Relaxed structures from a DFT study of interstitial Si in GaSb (F-43m)

They can include metastable forms and reference structures, such as a clean host or a free molecule. Learned potentials proposed many of the starting structures, and made any amorphous part.

A periodic cell (Ga27Sb27Si), relaxed in HSE06:
55
Lattice="9.157 0 -9.157 0 9.157 -9.157 9.157 9.157 0" pbc="T T T"
Sb 10.743 10.721 -16.77
Sb 13.805 13.736 -16.774
Sb 16.895 16.808 -16.743
Ga 12.277 15.275 -15.259
Ga 6.197 9.148 -15.212
Sb 10.602 13.788 -13.874
Sb 13.804 10.719 -13.765
Sb 10.78 7.672 -13.7
Sb 7.716 10.719 -13.73
Sb 16.895 13.76 -13.704
Sb 13.808 16.775 -13.717
Ga 12.173 12.448 -12.303
Ga 6.209 6.128 -12.19
Ga 3.137 9.144 -12.187
Ga 9.216 9.164 -12.203
Ga 6.175 12.205 -12.191
Ga 9.217 15.28 -12.203
Si 13.143 9.996 -11.312
Sb 16.929 10.616 -10.755
Sb 10.758 4.593 -10.656
Sb 7.723 7.641 -10.653
Sb 13.827 7.567 -10.675
Sb 4.654 10.681 -10.67
Sb 10.709 10.717 -10.667
Sb 7.707 13.739 -10.67
Sb 13.781 13.803 -10.692
Sb 10.76 16.78 -10.672
Ga 14.604 11.446 -9.865
Ga 3.128 12.204 -9.152
Ga 9.074 5.943 -9.115
Ga 3.128 6.135 -9.11
Ga 0.101 9.153 -9.135
Ga 6.178 9.157 -9.146
Ga 9.207 12.276 -9.064
Ga 6.24 15.241 -9.079
Ga 12.165 9.049 -8.962
Sb 7.374 4.297 -7.952
Sb 10.598 7.497 -7.602
Sb 4.67 7.647 -7.597
Sb 7.705 10.692 -7.62
Sb 10.786 13.762 -7.572
Sb 13.731 10.609 -7.536
Ga 9.058 3.124 -6.265
Ga 6.216 5.952 -6.254
Ga 0.111 6.133 -6.052
Ga 3.115 9.172 -6.108
Ga 9.242 9.16 -6.095
Ga 6.246 12.262 -6.118
Ga 3.133 3.065 -6.037
Sb 7.732 7.503 -4.732
Sb 4.68 4.599 -4.563
Sb 10.769 10.672 -4.554
Ga 6.36 9.061 -3.184
Ga 3.111 6.09 -3.058
Ga 0.117 3.066 -3.045

A periodic cell (Ga27Sb27Si, charge -1, net moment 1 μB), relaxed in HSE06:
55
Lattice="9.157 0 -9.157 0 9.157 -9.157 9.157 9.157 0" pbc="T T T"
Sb 16.804 16.802 -16.863
Sb 13.721 13.78 -16.775
Sb 9.693 10.127 -15.783
Ga 9.174 6.158 -15.279
Ga 6.169 9.179 -15.272
Ga 15.265 12.242 -15.269
Sb 10.762 7.641 -13.755
Sb 13.742 10.687 -13.774
Sb 16.806 13.773 -13.759
Sb 7.551 10.766 -13.652
Sb 10.73 13.804 -13.717
Sb 13.766 16.847 -13.736
Ga 9.177 9.18 -12.278
Ga 9.162 3.091 -12.214
Ga 6.115 6.123 -12.222
Ga 3.069 9.158 -12.185
Ga 12.214 12.195 -12.229
Ga 9.135 15.231 -12.215
Ga 5.995 12.136 -12.103
Sb 10.661 4.633 -10.67
Sb 13.738 7.633 -10.685
Sb 7.631 7.695 -10.725
Sb 10.669 10.698 -10.697
Sb 16.822 10.696 -10.688
Sb 7.593 13.724 -10.701
Sb 13.75 13.731 -10.709
Sb 10.687 16.714 -10.748
Sb 4.463 10.71 -10.565
Ga 9.147 6.194 -9.188
Ga 0.124 9.191 -9.229
Ga 6.086 9.159 -9.176
Ga 12.227 9.191 -9.173
Ga 9.148 12.234 -9.165
Ga 15.27 12.199 -9.167
Ga 12.223 15.247 -9.168
Ga 6.106 15.255 -9.153
Ga 12.025 3.153 -8.984
Si 2.433 10.051 -8.532
Sb 7.6 4.661 -7.693
Sb 4.657 7.55 -7.638
Sb 10.689 7.682 -7.634
Sb 7.617 10.699 -7.647
Sb 13.75 10.698 -7.616
Sb 10.684 13.744 -7.632
Ga 3.138 9.168 -6.233
Ga 3.062 3.077 -6.096
Ga 6.117 6.072 -6.078
Ga 12.237 6.179 -6.095
Ga 9.158 9.2 -6.1
Ga 9.027 3.326 -6.002
Sb 7.643 7.636 -4.588
Sb 10.701 10.703 -4.561
Sb 4.598 4.566 -4.54
Ga 3.052 6.094 -3.054
Ga 6.113 9.151 -3.057

A periodic cell (Ga27Sb27Si, charge -2), relaxed in HSE06:
55
Lattice="9.157 0 -9.157 0 9.157 -9.157 9.157 9.157 0" pbc="T T T"
Sb 16.833 16.812 -16.894
Sb 13.72 13.79 -16.767
Sb 9.667 10.127 -15.711
Ga 9.173 6.166 -15.279
Ga 6.197 9.171 -15.284
Ga 15.262 12.24 -15.261
Sb 10.799 7.643 -13.784
Sb 13.741 10.679 -13.772
Sb 16.812 13.772 -13.759
Sb 7.542 10.771 -13.655
Sb 10.72 13.81 -13.728
Sb 13.775 16.852 -13.738
Ga 9.188 9.174 -12.325
Ga 9.164 3.091 -12.201
Ga 6.115 6.118 -12.222
Ga 3.058 9.125 -12.172
Ga 12.208 12.196 -12.244
Ga 9.135 15.216 -12.217
Ga 5.97 12.103 -12.086
Sb 10.667 4.633 -10.651
Sb 13.739 7.612 -10.684
Sb 7.636 7.701 -10.739
Sb 10.664 10.69 -10.716
Sb 16.832 10.689 -10.675
Sb 7.578 13.71 -10.71
Sb 13.746 13.726 -10.714
Sb 10.652 16.705 -10.742
Sb 4.429 10.686 -10.537
Ga 9.134 6.201 -9.19
Ga 6.075 9.131 -9.177
Ga 12.231 9.192 -9.186
Ga 0.197 9.28 -9.181
Ga 9.147 12.23 -9.173
Ga 15.272 12.199 -9.171
Ga 12.223 15.256 -9.184
Ga 6.12 15.249 -9.131
Ga 11.999 3.166 -8.927
Si 2.457 10.077 -8.552
Sb 7.598 4.663 -7.688
Sb 7.604 10.695 -7.657
Sb 4.651 7.539 -7.622
Sb 10.686 7.689 -7.637
Sb 13.756 10.692 -7.617
Sb 10.683 13.745 -7.64
Ga 3.12 9.252 -6.298
Ga 3.059 3.075 -6.1
Ga 6.115 6.064 -6.078
Ga 12.237 6.193 -6.087
Ga 9.152 9.21 -6.098
Ga 9.054 3.316 -6.034
Sb 7.644 7.63 -4.587
Sb 4.6 4.554 -4.533
Sb 10.706 10.698 -4.549
Ga 3.036 6.083 -3.057
Ga 6.115 9.147 -3.047

A periodic cell (Ga27Sb27Si, net moment 2 μB), relaxed in HSE06:
55
Lattice="9.157 0 -9.157 0 9.157 -9.157 9.157 9.157 0" pbc="T T T"
Sb 10.729 10.653 -16.799
Sb 13.791 13.693 -16.79
Sb 16.835 16.756 -16.803
Ga 12.281 15.215 -15.261
Ga 15.31 18.285 -15.285
Sb 7.68 10.651 -13.751
Sb 13.839 10.669 -13.828
Sb 10.678 13.721 -13.797
Sb 13.782 16.781 -13.755
Sb 10.747 7.613 -13.731
Sb 16.856 13.736 -13.738
Ga 6.2 6.151 -12.237
Ga 3.103 9.138 -12.22
Ga 9.212 9.124 -12.22
Ga 6.161 12.178 -12.224
Ga 12.241 12.343 -12.238
Ga 9.219 15.218 -12.196
Si 13.41 10.566 -11.06
Sb 10.725 4.546 -10.687
Sb 7.7 7.63 -10.676
Sb 13.783 7.554 -10.699
Sb 16.837 10.622 -10.748
Sb 4.63 10.664 -10.696
Sb 7.691 13.691 -10.687
Sb 13.789 13.879 -10.701
Sb 10.727 16.78 -10.696
Sb 10.65 10.664 -10.637
Ga 15.158 12.083 -9.32
Ga 9.16 6.028 -9.159
Ga 6.155 9.145 -9.166
Ga 3.101 12.177 -9.164
Ga 6.165 15.197 -9.159
Ga 9.196 18.287 -9.171
Ga 3.093 6.149 -9.128
Ga 12.19 9.026 -9.121
Ga 9.184 12.204 -9.095
Sb 7.588 4.465 -7.74
Sb 10.671 7.527 -7.591
Sb 4.645 7.631 -7.619
Sb 13.73 10.621 -7.64
Sb 7.686 10.655 -7.636
Sb 10.748 13.736 -7.624
Ga 9.154 3.02 -6.168
Ga 6.167 6.028 -6.165
Ga 3.094 3.023 -6.105
Ga 0.062 6.097 -6.109
Ga 3.099 9.126 -6.108
Ga 9.211 9.127 -6.113
Ga 6.223 12.203 -6.141
Sb 7.731 7.528 -4.65
Sb 4.638 4.548 -4.599
Sb 10.732 10.658 -4.589
Ga 0.057 3.023 -3.072
Ga 3.094 6.044 -3.075
Ga 6.2 9.032 -3.136

A periodic cell (Ga27Sb27Si, charge +2), relaxed in DD-RSH-CAM:
55
Lattice="9.157 0 -9.157 0 9.157 -9.157 9.157 9.157 0" pbc="T T T"
Sb 10.665 10.693 -16.787
Sb 13.728 13.745 -16.798
Sb 16.782 16.799 -16.784
Ga 9.159 6.137 -15.272
Ga 12.165 9.153 -15.276
Sb 10.675 7.636 -13.716
Sb 7.61 10.703 -13.723
Sb 13.722 10.664 -13.722
Sb 10.659 13.746 -13.713
Si 13.705 13.706 -13.7
Sb 16.79 13.741 -13.731
Sb 13.723 16.798 -13.725
Ga 9.159 3.043 -12.176
Ga 12.202 6.109 -12.203
Ga 9.149 9.177 -12.235
Ga 15.278 9.152 -12.164
Ga 6.178 6.182 -12.119
Ga 12.122 12.134 -12.116
Sb 10.673 4.606 -10.675
Sb 13.715 7.636 -10.677
Sb 4.569 10.702 -10.681
Sb 16.785 10.695 -10.666
Sb 7.605 13.744 -10.688
Sb 13.713 13.746 -10.652
Sb 10.665 16.807 -10.665
Sb 7.666 7.71 -10.625
Sb 10.605 10.645 -10.599
Ga 12.175 3.043 -9.16
Ga 15.274 6.137 -9.165
Ga 9.143 0.01 -9.144
Ga 6.12 3.042 -9.133
Ga 3.013 6.144 -9.125
Ga 9.151 6.098 -9.141
Ga 6.06 9.18 -9.14
Ga 12.239 9.176 -9.141
Ga 9.143 12.27 -9.138
Sb 10.628 7.714 -7.658
Sb 7.679 10.654 -7.671
Sb 7.619 4.607 -7.613
Sb 4.574 7.642 -7.611
Sb 13.727 10.705 -7.606
Sb 10.687 13.745 -7.6
Ga 12.126 6.179 -6.175
Ga 6.155 12.15 -6.161
Ga 6.119 0.009 -6.115
Ga 9.139 3.041 -6.115
Ga 3.057 3.069 -6.079
Ga 6.087 6.111 -6.085
Ga 9.143 9.179 -6.051
Sb 4.568 4.599 -4.565
Sb 7.611 7.639 -4.57
Sb 10.685 10.705 -4.567
Ga 6.082 3.066 -3.053
Ga 3.021 0.012 -3.019
Ga 9.13 6.141 -3.013

A periodic cell (Ga27Sb27Si, charge +1, net moment 1 μB), relaxed in DD-RSH-CAM:
55
Lattice="9.157 0 -9.157 0 9.157 -9.157 9.157 9.157 0" pbc="T T T"
Ga 12.06 12.157 -18.117
Sb 16.679 16.705 -16.834
Sb 10.545 10.585 -16.689
Sb 13.687 13.698 -16.691
Ga 18.239 15.245 -15.277
Ga 15.209 18.24 -15.279
Ga 12.209 9.148 -15.229
Ga 15.249 12.179 -15.19
Ga 12.172 15.249 -15.18
Sb 10.579 7.67 -13.779
Sb 7.656 10.572 -13.796
Sb 13.715 10.659 -13.685
Sb 10.669 13.709 -13.672
Sb 16.77 13.739 -13.69
Sb 13.714 16.774 -13.681
Ga 12.111 6.191 -12.267
Ga 15.251 9.135 -12.176
Ga 6.217 12.1 -12.249
Ga 12.195 12.179 -12.157
Ga 18.279 12.174 -12.182
Ga 9.164 15.243 -12.164
Ga 15.233 15.239 -12.161
Ga 9.133 9.139 -12.143
Sb 10.633 4.579 -10.659
Sb 13.685 7.627 -10.673
Sb 7.652 13.68 -10.663
Sb 7.598 7.613 -10.639
Sb 4.524 10.629 -10.633
Sb 10.668 10.659 -10.639
Sb 16.754 10.672 -10.644
Sb 13.71 13.718 -10.643
Sb 10.67 16.771 -10.629
Ga 3.041 6.083 -9.114
Ga 9.114 6.117 -9.077
Ga 6.126 9.141 -9.068
Ga 12.179 9.133 -9.108
Ga 18.233 9.091 -9.141
Ga 9.164 12.175 -9.096
Ga 15.229 12.191 -9.121
Sb 7.593 4.565 -7.602
Sb 4.561 7.613 -7.591
Sb 10.673 7.613 -7.573
Sb 7.629 10.684 -7.561
Sb 13.709 10.667 -7.598
Sb 10.671 13.73 -7.581
Ga 9.123 3.071 -6.053
Ga 6.123 6.111 -6.074
Ga 9.138 9.123 -6.056
Ga 12.176 12.169 -6.067
Sb 4.561 4.553 -4.555
Sb 7.628 7.609 -4.52
Sb 10.646 10.671 -4.547
Ga 12.147 9.129 -3.04
Si 4.282 4.151 -1.748
Ga 5.991 5.98 -0.049

A periodic cell (Ga27Sb27Si), relaxed in DD-RSH-CAM:
55
Lattice="9.157 0 -9.157 0 9.157 -9.157 9.157 9.157 0" pbc="T T T"
Sb 10.74 10.728 -16.762
Sb 13.802 13.736 -16.775
Sb 16.896 16.81 -16.742
Ga 12.275 15.276 -15.258
Ga 6.203 9.151 -15.207
Sb 10.594 13.782 -13.881
Sb 13.808 10.723 -13.763
Sb 10.782 7.675 -13.699
Sb 7.725 10.727 -13.732
Sb 16.895 13.76 -13.703
Sb 13.811 16.774 -13.716
Ga 12.175 12.452 -12.3
Ga 6.214 6.131 -12.187
Ga 3.137 9.143 -12.186
Ga 9.218 9.167 -12.2
Ga 6.176 12.204 -12.193
Ga 9.216 15.281 -12.205
Si 13.136 9.991 -11.32
Sb 13.83 7.569 -10.672
Sb 16.935 10.622 -10.75
Sb 4.655 10.681 -10.669
Sb 10.71 10.721 -10.662
Sb 7.707 13.739 -10.672
Sb 13.789 13.809 -10.684
Sb 10.76 16.778 -10.671
Sb 10.759 4.6 -10.649
Sb 7.731 7.64 -10.647
Ga 14.601 11.442 -9.867
Ga 3.126 12.203 -9.152
Ga 9.056 5.925 -9.104
Ga 3.131 6.139 -9.104
Ga 0.105 9.156 -9.131
Ga 6.178 9.155 -9.147
Ga 9.206 12.278 -9.062
Ga 6.242 15.24 -9.078
Ga 12.166 9.05 -8.96
Sb 7.334 4.259 -7.992
Sb 10.591 7.489 -7.609
Sb 4.676 7.647 -7.589
Sb 7.705 10.689 -7.621
Sb 10.788 13.762 -7.57
Sb 13.736 10.614 -7.529
Ga 9.039 3.137 -6.284
Ga 6.227 5.934 -6.272
Ga 0.111 6.133 -6.051
Ga 3.117 9.176 -6.107
Ga 9.243 9.159 -6.095
Ga 6.248 12.264 -6.12
Ga 3.136 3.071 -6.031
Sb 7.726 7.497 -4.741
Sb 4.688 4.608 -4.563
Sb 10.77 10.674 -4.553
Ga 6.362 9.062 -3.183
Ga 3.112 6.091 -3.057
Ga 0.122 3.072 -3.043

A periodic cell (Ga27Sb27Si, charge -1, net moment 1 μB), relaxed in DD-RSH-CAM:
55
Lattice="9.157 0 -9.157 0 9.157 -9.157 9.157 9.157 0" pbc="T T T"
Sb 16.804 16.802 -16.869
Sb 13.719 13.777 -16.774
Sb 9.693 10.117 -15.782
Ga 9.175 6.164 -15.279
Ga 6.177 9.179 -15.273
Ga 15.266 12.242 -15.268
Sb 10.77 7.64 -13.755
Sb 13.743 10.687 -13.772
Sb 16.808 13.776 -13.761
Sb 7.553 10.771 -13.653
Sb 10.74 13.805 -13.718
Sb 13.771 16.853 -13.734
Ga 9.179 9.18 -12.286
Ga 9.162 3.092 -12.215
Ga 6.115 6.122 -12.223
Ga 3.071 9.161 -12.181
Ga 12.214 12.191 -12.227
Ga 5.99 12.134 -12.098
Sb 10.659 4.632 -10.668
Sb 13.738 7.633 -10.686
Sb 7.629 7.701 -10.731
Sb 10.666 10.695 -10.697
Sb 16.821 10.697 -10.69
Sb 7.591 13.721 -10.702
Sb 13.748 13.731 -10.709
Sb 10.686 16.711 -10.75
Sb 4.452 10.719 -10.554
Ga 9.147 6.202 -9.192
Ga 0.122 9.193 -9.232
Ga 6.082 9.161 -9.177
Ga 12.227 9.192 -9.173
Ga 9.148 12.234 -9.165
Ga 15.267 12.196 -9.168
Ga 12.222 15.247 -9.167
Ga 6.103 15.252 -9.154
Ga 12.008 3.151 -8.968
Si 2.436 10.036 -8.535
Sb 7.6 4.663 -7.704
Sb 4.66 7.547 -7.637
Sb 10.69 7.684 -7.633
Sb 7.615 10.699 -7.648
Sb 13.75 10.695 -7.612
Sb 10.682 13.745 -7.63
Ga 3.141 9.169 -6.232
Ga 3.061 3.078 -6.095
Ga 6.121 6.068 -6.075
Ga 12.242 6.184 -6.095
Ga 9.158 9.203 -6.1
Ga 9.031 3.331 -6.008
Sb 7.644 7.638 -4.589
Sb 10.703 10.703 -4.559
Sb 4.599 4.563 -4.539
Ga 3.053 6.09 -3.051
Ga 9.132 6.071 -3.061
Ga 6.112 9.152 -3.056

A periodic cell (Ga27Sb27Si, charge -2), relaxed in DD-RSH-CAM:
55
Lattice="9.157 0 -9.157 0 9.157 -9.157 9.157 9.157 0" pbc="T T T"
Sb 16.834 16.812 -16.903
Sb 13.718 13.788 -16.765
Sb 9.668 10.117 -15.712
Ga 9.174 6.172 -15.28
Ga 6.206 9.171 -15.286
Ga 15.262 12.241 -15.26
Sb 10.809 7.641 -13.785
Sb 13.743 10.678 -13.769
Sb 16.815 13.774 -13.762
Sb 7.542 10.779 -13.656
Sb 10.73 13.811 -13.73
Sb 13.781 16.859 -13.736
Ga 9.191 9.175 -12.335
Ga 9.164 3.092 -12.201
Ga 6.115 6.116 -12.222
Ga 3.06 9.127 -12.168
Ga 12.207 12.192 -12.242
Ga 9.132 15.212 -12.221
Ga 5.963 12.102 -12.081
Sb 13.74 7.611 -10.684
Sb 7.636 7.709 -10.747
Sb 10.66 10.687 -10.716
Sb 16.831 10.688 -10.676
Sb 7.576 13.708 -10.711
Sb 13.743 13.726 -10.713
Sb 10.649 16.703 -10.743
Sb 10.664 4.631 -10.646
Sb 4.418 10.695 -10.526
Ga 9.133 6.209 -9.194
Ga 6.072 9.133 -9.18
Ga 12.232 9.192 -9.187
Ga 0.194 9.278 -9.184
Ga 9.147 12.23 -9.173
Ga 15.269 12.195 -9.171
Ga 12.221 15.258 -9.182
Ga 6.118 15.245 -9.132
Ga 11.983 3.164 -8.909
Si 2.46 10.063 -8.554
Sb 7.598 4.664 -7.699
Sb 7.602 10.695 -7.659
Sb 4.654 7.536 -7.62
Sb 10.686 7.692 -7.636
Sb 13.756 10.689 -7.613
Sb 10.681 13.746 -7.638
Ga 3.125 9.249 -6.295
Ga 3.059 3.075 -6.099
Ga 6.12 6.06 -6.074
Ga 12.241 6.199 -6.087
Ga 9.152 9.214 -6.098
Ga 9.057 3.321 -6.038
Sb 7.645 7.634 -4.588
Sb 4.601 4.552 -4.531
Sb 10.708 10.698 -4.547
Ga 3.037 6.078 -3.054
Ga 6.115 9.148 -3.045

A periodic cell (Ga27Sb27Si, net moment 2 μB), relaxed in DD-RSH-CAM:
55
Lattice="9.157 0 -9.157 0 9.157 -9.157 9.157 9.157 0" pbc="T T T"
Sb 10.718 10.662 -16.801
Sb 13.791 13.697 -16.788
Sb 16.832 16.76 -16.805
Ga 15.306 18.288 -15.284
Ga 12.281 15.216 -15.25
Sb 10.725 7.595 -13.757
Sb 7.678 10.66 -13.757
Sb 13.817 10.659 -13.809
Sb 10.697 13.707 -13.781
Sb 13.787 16.779 -13.753
Sb 16.851 13.723 -13.736
Ga 6.216 6.163 -12.235
Ga 3.109 9.131 -12.212
Ga 9.22 9.131 -12.242
Ga 6.157 12.183 -12.225
Ga 12.276 12.337 -12.213
Ga 9.228 15.214 -12.198
Si 13.49 10.542 -10.998
Sb 16.847 10.623 -10.757
Sb 10.724 4.553 -10.685
Sb 13.772 7.57 -10.705
Sb 7.713 7.65 -10.681
Sb 4.627 10.67 -10.693
Sb 10.679 10.661 -10.667
Sb 7.689 13.697 -10.691
Sb 13.79 13.907 -10.693
Sb 10.723 16.779 -10.693
Ga 15.149 12.082 -9.327
Ga 9.152 6.032 -9.166
Ga 6.155 9.149 -9.166
Ga 3.097 12.183 -9.161
Ga 6.16 15.209 -9.164
Ga 9.193 18.288 -9.173
Ga 3.082 6.157 -9.114
Ga 12.169 9.017 -9.111
Ga 9.185 12.186 -9.122
Sb 7.569 4.465 -7.753
Sb 10.662 7.517 -7.581
Sb 4.64 7.643 -7.614
Sb 13.721 10.617 -7.633
Sb 7.691 10.652 -7.633
Sb 10.738 13.72 -7.637
Ga 9.153 3.035 -6.167
Ga 6.154 6.032 -6.168
Ga 3.089 3.025 -6.103
Ga 3.08 9.129 -6.109
Ga 9.215 9.125 -6.106
Ga 6.211 12.192 -6.135
Ga 9.199 15.23 -6.125
Sb 7.742 7.517 -4.659
Sb 4.633 4.553 -4.597
Sb 10.741 10.652 -4.586
Ga 0.071 3.022 -3.076
Ga 3.083 6.058 -3.078
Ga 6.211 9.018 -3.149

A periodic cell (Ga27Sb27Si, charge +2), relaxed in HSE06:
55
Lattice="9.157 0 -9.157 0 9.157 -9.157 9.157 9.157 0" pbc="T T T"
Ga 12.12 12.116 -18.251
Ga 15.319 15.305 -18.258
Sb 13.708 13.718 -16.772
Sb 16.809 16.832 -16.763
Sb 10.606 10.626 -16.733
Sb 10.625 7.689 -13.787
Sb 7.677 10.632 -13.803
Sb 16.774 13.737 -13.75
Sb 13.712 10.673 -13.741
Sb 10.677 13.716 -13.736
Sb 13.73 16.773 -13.746
Ga 12.125 6.164 -12.299
Ga 6.162 12.127 -12.29
Ga 9.138 9.152 -12.19
Ga 12.206 12.203 -12.214
Ga 15.242 15.241 -12.219
Sb 10.649 4.573 -10.685
Sb 7.608 7.614 -10.707
Sb 13.716 7.633 -10.694
Sb 4.572 10.643 -10.695
Sb 10.678 10.679 -10.709
Sb 16.766 10.681 -10.689
Sb 7.638 13.714 -10.703
Sb 13.722 13.729 -10.698
Sb 10.677 16.769 -10.689
Ga 9.161 12.169 -9.151
Ga 15.238 12.208 -9.176
Ga 12.206 15.24 -9.172
Ga 9.123 6.125 -9.143
Ga 6.123 9.129 -9.143
Ga 12.169 9.159 -9.145
Sb 7.604 4.573 -7.659
Sb 4.567 7.612 -7.654
Sb 13.725 10.681 -7.651
Sb 10.665 7.624 -7.64
Sb 7.628 10.67 -7.638
Sb 10.674 13.73 -7.647
Ga 9.135 3.085 -6.119
Ga 6.119 6.118 -6.129
Ga 12.161 6.118 -6.094
Ga 3.077 9.142 -6.125
Ga 9.143 9.138 -6.122
Ga 15.216 9.155 -6.115
Ga 6.116 12.164 -6.102
Ga 12.18 12.179 -6.12
Ga 9.15 15.228 -6.12
Sb 4.577 4.57 -4.606
Sb 7.628 7.622 -4.596
Sb 10.661 10.665 -4.603
Ga 9.162 6.112 -3.088
Ga 12.171 9.131 -3.091
Ga 6.118 9.151 -3.089
Ga 9.137 12.172 -3.089
Si 4.539 4.538 -1.512
Ga 9.147 9.147 -0.048

A periodic cell (Ga27Sb27Si, charge +1, net moment 1 μB), relaxed in DD-RSH-CAM:
55
Lattice="9.157 0 -9.157 0 9.157 -9.157 9.157 9.157 0" pbc="T T T"
Sb 10.728 10.686 -16.806
Sb 13.779 13.717 -16.821
Sb 16.858 16.788 -16.789
Ga 6.165 9.123 -15.255
Ga 12.275 15.244 -15.285
Sb 10.715 7.619 -13.772
Sb 13.759 10.684 -13.786
Sb 10.639 13.775 -13.84
Sb 13.78 16.764 -13.751
Sb 7.68 10.678 -13.748
Sb 16.846 13.718 -13.746
Ga 12.151 12.296 -12.307
Ga 3.104 9.126 -12.224
Ga 9.194 9.117 -12.242
Ga 6.147 12.187 -12.221
Ga 15.31 15.238 -12.239
Ga 9.19 15.253 -12.21
Si 13.513 10.256 -10.98
Sb 10.738 4.565 -10.704
Sb 7.663 7.615 -10.709
Sb 13.786 7.577 -10.738
Sb 16.885 10.646 -10.731
Sb 4.619 10.666 -10.709
Sb 10.707 10.657 -10.701
Sb 7.67 13.717 -10.7
Sb 13.746 13.732 -10.734
Sb 10.734 16.763 -10.704
Ga 15.213 12.084 -9.27
Ga 9.139 6.031 -9.209
Ga 3.086 6.082 -9.168
Ga 0.072 9.126 -9.169
Ga 6.14 9.139 -9.189
Ga 3.101 12.186 -9.186
Ga 9.188 12.215 -9.138
Ga 6.194 15.245 -9.136
Ga 12.169 9.048 -9.044
Sb 7.584 4.496 -7.739
Sb 4.618 7.62 -7.665
Sb 7.659 10.67 -7.669
Sb 10.623 7.52 -7.605
Sb 13.756 10.628 -7.61
Sb 10.742 13.714 -7.633
Ga 9.141 3.036 -6.179
Ga 6.12 6.039 -6.186
Ga 3.098 3.034 -6.097
Ga 3.08 9.122 -6.14
Ga 9.208 9.176 -6.139
Ga 6.185 12.222 -6.148
Ga 9.205 15.228 -6.123
Sb 7.73 7.533 -4.716
Sb 4.632 4.562 -4.591
Sb 10.746 10.657 -4.592
Ga 6.302 9.104 -3.202
Ga 0.082 3.04 -3.089
Ga 3.064 6.077 -3.115

A periodic cell (Ga27Sb27Si, charge +1, atomic moments summing to 0.4 μB), relaxed in r2SCAN+rVV10:
55
Lattice="9.157 0 -9.157 0 9.157 -9.157 9.157 9.157 0" pbc="T T T"
Sb 10.724 10.687 -16.808
Sb 13.778 13.716 -16.818
Sb 16.86 16.785 -16.789
Ga 6.168 9.12 -15.253
Ga 12.271 15.243 -15.286
Sb 10.713 7.618 -13.772
Sb 13.758 10.682 -13.803
Sb 10.644 13.771 -13.832
Sb 13.778 16.763 -13.752
Sb 7.681 10.678 -13.749
Sb 16.849 13.718 -13.746
Ga 12.161 12.289 -12.303
Ga 3.103 9.127 -12.225
Ga 9.189 9.115 -12.241
Ga 6.146 12.186 -12.223
Ga 15.311 15.241 -12.241
Ga 9.188 15.253 -12.214
Si 13.508 10.245 -10.986
Sb 10.735 4.564 -10.705
Sb 7.66 7.614 -10.706
Sb 13.784 7.558 -10.738
Sb 4.617 10.667 -10.709
Sb 10.695 10.658 -10.702
Sb 16.892 10.651 -10.727
Sb 7.671 13.716 -10.703
Sb 13.748 13.739 -10.734
Sb 10.732 16.763 -10.707
Ga 15.206 12.082 -9.272
Ga 9.144 6.036 -9.206
Ga 0.072 9.124 -9.17
Ga 6.138 9.14 -9.187
Ga 3.098 12.188 -9.185
Ga 12.24 15.241 -9.17
Ga 12.179 9.056 -9.053
Ga 9.185 12.22 -9.137
Ga 6.197 15.24 -9.134
Sb 7.588 4.495 -7.745
Sb 4.618 7.616 -7.664
Sb 7.662 10.67 -7.668
Sb 10.631 7.531 -7.61
Sb 13.758 10.626 -7.6
Sb 10.743 13.715 -7.633
Ga 9.143 3.038 -6.177
Ga 6.128 6.04 -6.184
Ga 3.098 3.033 -6.096
Ga 3.076 9.12 -6.144
Ga 9.21 9.174 -6.136
Ga 6.191 12.224 -6.148
Ga 9.206 15.228 -6.123
Sb 7.725 7.543 -4.707
Sb 4.634 4.563 -4.596
Sb 10.745 10.658 -4.593
Ga 6.295 9.115 -3.192
Ga 0.084 3.04 -3.089
Ga 3.061 6.071 -3.117

A periodic cell (Ga27Sb27Si, charge +1, atomic moments summing to 0.4 μB), relaxed in r2SCAN+rVV10:
55
Lattice="9.157 0 -9.157 0 9.157 -9.157 9.157 9.157 0" pbc="T T T"
Sb 10.677 10.609 -16.791
Sb 13.692 13.709 -16.83
Sb 16.773 16.732 -16.791
Ga 9.158 12.119 -15.272
Ga 15.274 18.274 -15.283
Ga 15.136 12.246 -15.155
Ga 18.293 15.229 -15.246
Sb 10.661 7.582 -13.715
Sb 7.613 10.645 -13.712
Sb 13.707 10.563 -13.692
Sb 16.771 13.727 -13.694
Sb 13.7 16.777 -13.709
Sb 10.608 13.69 -13.648
Si 13.29 13.945 -13.438
Ga 9.159 9.132 -12.206
Ga 6.079 12.167 -12.195
Ga 18.287 12.166 -12.185
Ga 12.168 18.29 -12.173
Ga 6.179 6.152 -12.107
Ga 12.18 11.997 -12.071
Ga 9.105 15.253 -12.133
Sb 10.655 4.538 -10.664
Sb 13.708 7.57 -10.661
Sb 4.57 10.637 -10.668
Sb 16.778 10.618 -10.673
Sb 7.603 13.681 -10.67
Sb 10.681 16.746 -10.66
Sb 7.651 7.69 -10.6
Sb 10.587 10.611 -10.555
Sb 13.721 13.709 -10.605
Ga 3.022 12.143 -9.165
Ga 6.097 15.21 -9.165
Ga 9.141 6.057 -9.136
Ga 12.223 9.111 -9.131
Ga 6.088 9.172 -9.081
Ga 15.273 12.118 -9.126
Ga 9.093 12.198 -9.075
Ga 12.171 15.24 -9.105
Ga 9.137 18.252 -9.148
Sb 7.62 4.545 -7.604
Sb 4.577 7.59 -7.607
Sb 10.594 7.69 -7.63
Sb 13.711 10.649 -7.597
Sb 10.668 13.701 -7.591
Sb 7.559 10.725 -7.548
Ga 12.117 6.122 -6.224
Ga 6.085 6.061 -6.072
Ga 3.023 9.083 -6.093
Ga 9.081 9.177 -6.06
Ga 12.192 12.175 -6.071
Sb 4.558 4.542 -4.553
Sb 7.613 7.584 -4.553
Sb 10.66 10.657 -4.556
Ga 3.025 6.056 -3.033
Ga 6.096 9.073 -3.013
